Relaxed structures: Co2Cu2Al

In Co2Cu2Al, every Co atom was replaced by Ni, Ru or Pt. Each began in the structure of Co2Cu2Al, and the atoms and the lattice relaxed within its symmetry.

Pt2Cu2Al (I4/mmm), held on the lattice of Co2Cu2Al, relaxed in PBE (VASP):
{"group": "I4/mmm", "cell": {"a": 2.831, "c": 14.538}, "sites": [["Al", "2a", 0, 0, 0], ["Cu", "4e", 0, 0, 0.2099], ["Pt", "4e", 0, 0, 0.3988]]}
